Relaxed structures: Cu2Sb2Se5

Sheets with different numbers of (100) layers were taken from layered Cu2Sb2Se5, stacked as in the bulk. Indices refer to the conventional cell of the ordered crystal (C2/m). Each sheet stands free in vacuum, and its atoms and in-plane lattice relaxed.

Cu2Sb2Se5 (C2/m), relaxed in rVV10 (our DFT code):
{"group": "C2/m", "cell": {"a": 17.696, "b": 4.026, "c": 6.625, "beta": 99.44}, "sites": [["Cu", "4i", 0.1304, 0, 0.8991], ["Sb", "4i", 0.0734, 0.5, 0.3397], ["Se", "2a", 0, 0, 0], ["Se", "4i", 0.1574, 0, 0.5542], ["Se", "4i", 0.1733, 0.5, 0.0779]]}

Cu2Sb2Se5 (C2/m), relaxed in vdW-DF2 (VASP):
{"group": "C2/m", "cell": {"a": 18.772, "b": 4.15, "c": 6.776, "beta": 99.31}, "sites": [["Cu", "4i", 0.1253, 0, 0.8917], ["Sb", "4i", 0.0786, 0.5, 0.3396], ["Se", "2a", 0, 0, 0], ["Se", "4i", 0.1579, 0, 0.5514], ["Se", "4i", 0.1683, 0.5, 0.0664]]}

A sheet of Cu2Sb2Se5 (C2/m), 1 layer, relaxed in r2SCAN+D3(BJ) (our DFT code):
9
Lattice="6.4444 0 0 0 3.9338 0 0 0 19.052" pbc="T T F"
Se 6.425 1.967 6.521
Se 3.292 0 6.837
Cu 0.988 0 7.313
Sb 4.477 1.967 8.244
Se 0 0 9.526
Sb 1.967 1.967 10.808
Cu 5.457 0 11.739
Se 3.152 0 12.215
Se 0.02 1.967 12.531

A sheet of Cu2Sb2Se5 (C2/m), 1 layer, relaxed in rVV10 (our DFT code):
9
Lattice="6.5709 0 0 0 4.0174 0 0 0 19.052" pbc="T T F"
Se 6.558 2.009 6.465
Se 3.367 0 6.758
Cu 1.023 0 7.248
Sb 4.554 2.009 8.212
Se 0 0 9.526
Sb 2.017 2.009 10.84
Cu 5.548 0 11.804
Se 3.204 0 12.294
Se 0.013 2.009 12.587

A sheet of Cu2Sb2Se5 (C2/m), 1 layer, relaxed in vdW-DF2 (VASP):
9
Lattice="6.7542 0 0 0 4.1469 0 0 0 19.052" pbc="T T F"
Se 0.054 2.073 6.398
Se 3.5 0 6.619
Cu 1.096 0 7.192
Sb 4.702 2.073 8.075
Se 0 0 9.526
Sb 2.053 2.073 10.977
Cu 5.658 0 11.86
Se 3.255 0 12.433
Se 6.701 2.073 12.654

A sheet of Cu2Sb2Se5 (C2/m), 2 layers, relaxed in r2SCAN+D3(BJ) (our DFT code):
18
Lattice="6.4618 0 0 0 3.9329 0 0 0 27.7804" pbc="T T F"
Se 6.313 1.966 6.587
Se 3.164 0 6.887
Cu 0.86 0 7.385
Sb 4.351 1.966 8.297
Se 6.294 0 9.592
Sb 1.849 1.966 10.808
Cu 5.333 0 11.821
Se 3.008 0 12.231
Se 6.375 1.966 12.556
Se 5.138 0 15.224
Se 2.042 1.966 15.549
Cu 6.179 1.966 15.96
Sb 3.201 0 16.973
Se 5.218 1.966 18.188
Sb 0.699 0 19.484
Cu 4.19 1.966 20.395
Se 1.887 1.966 20.894
Se 5.199 0 21.194

A sheet of Cu2Sb2Se5 (C2/m), 2 layers, relaxed in rVV10 (our DFT code):
18
Lattice="6.5919 0 0 0 4.019 0 0 0 27.7804" pbc="T T F"
Se 6.423 2.01 6.462
Se 3.216 0 6.755
Cu 0.869 0 7.25
Sb 4.414 2.01 8.204
Se 6.421 0 9.539
Sb 1.881 2.01 10.802
Cu 5.382 0 11.804
Se 3.027 0 12.295
Se 6.45 2.01 12.544
Se 5.294 0 15.237
Se 2.125 2.01 15.486
Cu 6.362 2.01 15.976
Sb 3.271 0 16.978
Se 5.323 2.01 18.241
Sb 0.738 0 19.576
Cu 4.283 2.01 20.531
Se 1.936 2.01 21.025
Se 5.321 0 21.318

A sheet of Cu2Sb2Se5 (C2/m), 2 layers, relaxed in vdW-DF2 (VASP):
18
Lattice="6.7609 0 0 0 4.1444 0 0 0 27.7804" pbc="T T F"
Se 6.622 2.072 6.11
Se 3.316 0 6.355
Cu 0.908 0 6.91
Sb 4.53 2.072 7.8
Se 6.596 0 9.269
Sb 1.899 2.072 10.712
Cu 5.48 0 11.576
Se 3.08 0 12.193
Se 6.536 2.072 12.371
Se 5.509 0 15.41
Se 2.204 2.072 15.588
Cu 6.565 2.072 16.205
Sb 3.385 0 17.069
Se 5.449 2.072 18.512
Sb 0.754 0 19.98
Cu 4.377 2.072 20.87
Se 1.968 2.072 21.426
Se 5.423 0 21.671
